Relaxed structures: LaCuOSe

In LaCuOSe, one La atom in 8 was replaced by Ti, Zr or Pb. All runs used one cell of 32 atoms, in which the atoms and the lattice relaxed.

Ti substituting for La in LaCuOSe (P4/nmm), 1 in 8, spin-polarized, relaxed in PBEsol (VASP):
{"group": "I4mm", "cell": {"a": 7.943, "c": 17.376}, "sites": [["Cu", "8d", 0, 0.2448, 0.0013], ["Cu", "8d", 0, 0.2503, 0.499], ["La", "2a", 0, 0, 0.1751], ["La", "4b", 0, 0.5, 0.1742], ["La", "8c", 0.2484, 0.2484, 0.3219], ["O", "8d", 0, 0.2362, 0.7472], ["O", "8d", 0, 0.2538, 0.2486], ["Se", "2a", 0, 0, 0.4134], ["Se", "2a", 0, 0, 0.9115], ["Se", "4b", 0, 0.5, 0.4136], ["Se", "8c", 0.2482, 0.2482, 0.584], ["Ti", "2a", 0, 0, 0.7166]]}

Zr substituting for La in LaCuOSe (P4/nmm), 1 in 8, spin-polarized, relaxed in PBEsol (VASP):
{"group": "I4mm", "cell": {"a": 7.971, "c": 17.254}, "sites": [["Cu", "8d", 0, 0.2454, 0.0019], ["Cu", "8d", 0, 0.2489, 0.4988], ["La", "2a", 0, 0, 0.1765], ["La", "4b", 0, 0.5, 0.1745], ["La", "8c", 0.2483, 0.2483, 0.3229], ["O", "8d", 0, 0.2399, 0.7464], ["O", "8d", 0, 0.2533, 0.2495], ["Se", "2a", 0, 0, 0.4129], ["Se", "2a", 0, 0, 0.9121], ["Se", "4b", 0, 0.5, 0.4146], ["Se", "8c", 0.2465, 0.2465, 0.5852], ["Zr", "2a", 0, 0, 0.7016]]}

Pb substituting for La in LaCuOSe (P4/nmm), 1 in 8, relaxed in PBEsol (VASP):
{"group": "I4mm", "cell": {"a": 8.038, "c": 17.486}, "sites": [["Cu", "8d", 0, 0.2459, 0.9988], ["Cu", "8d", 0, 0.2508, 0.5002], ["La", "2a", 0, 0, 0.1784], ["La", "4b", 0, 0.5, 0.1803], ["La", "8c", 0.2496, 0.2496, 0.3199], ["O", "8d", 0, 0.2483, 0.2492], ["O", "8d", 0, 0.2572, 0.7535], ["Pb", "2a", 0, 0, 0.6821], ["Se", "2a", 0, 0, 0.4177], ["Se", "2a", 0, 0, 0.9136], ["Se", "4b", 0, 0.5, 0.4173], ["Se", "8c", 0.248, 0.248, 0.0815]]}
